Relaxed structures: Ta2NbMo3

Superlattices of Ta2NbMo3 and Ti2NbMo3 were built with (010) interfaces. Each has n planes of Ta and then n of Ti, and n was varied. Indices refer to the conventional cell of the ordered crystal (C2/m). Each stands free: its atoms and lattice relaxed, so the two kinds of layer share one in-plane lattice. The two pure crystals are given unstrained, in the same structure.

Ta2NbMo3 (C2/m), relaxed in PBEsol (VASP):
{"group": "C2/m", "cell": {"a": 10.133, "b": 3.19, "c": 6.429, "beta": 109.15}, "sites": [["Mo", "2a", 0, 0, 0], ["Mo", "4i", 0.1663, 0.5, 0.8381], ["Nb", "2c", 0, 0, 0.5], ["Ta", "4i", 0.1666, 0.5, 0.3246]]}

TaTiNbMo3 (P2/m), 1 + 1 superlattice, relaxed in PBEsol (VASP):
{"group": "P2/m", "cell": {"a": 6.399, "b": 3.168, "c": 9.981, "beta": 107.83}, "sites": [["Mo", "1a", 0, 0, 0], ["Mo", "1h", 0.5, 0.5, 0.5], ["Mo", "2m", 0.1737, 0, 0.3349], ["Mo", "2n", 0.3269, 0.5, 0.1662], ["Nb", "1d", 0.5, 0, 0], ["Nb", "1f", 0, 0.5, 0.5], ["Ta", "2n", 0.1591, 0.5, 0.8316], ["Ti", "2m", 0.3461, 0, 0.665]]}

TaTiNbMo3 (P2/c), 2 + 2 superlattice, relaxed in PBEsol (VASP):
{"group": "P2/c", "cell": {"a": 6.402, "b": 6.333, "c": 10.083, "beta": 109.39}, "sites": [["Mo", "2e", 0, 0.1247, 0.75], ["Mo", "2e", 0, 0.3768, 0.25], ["Mo", "4g", 0.1596, 0.375, 0.5847], ["Mo", "4g", 0.1623, 0.1256, 0.0838], ["Nb", "2f", 0.5, 0.1267, 0.75], ["Nb", "2f", 0.5, 0.3766, 0.25], ["Ta", "4g", 0.3237, 0.1257, 0.4161], ["Ti", "4g", 0.3219, 0.3748, 0.9163]]}

Ti2NbMo3 (C2/m), relaxed in PBEsol (VASP):
{"group": "C2/m", "cell": {"a": 10.007, "b": 3.145, "c": 6.384, "beta": 109.58}, "sites": [["Mo", "2a", 0, 0, 0], ["Mo", "4i", 0.1653, 0.5, 0.8398], ["Nb", "2c", 0, 0, 0.5], ["Ti", "4i", 0.165, 0.5, 0.3196]]}
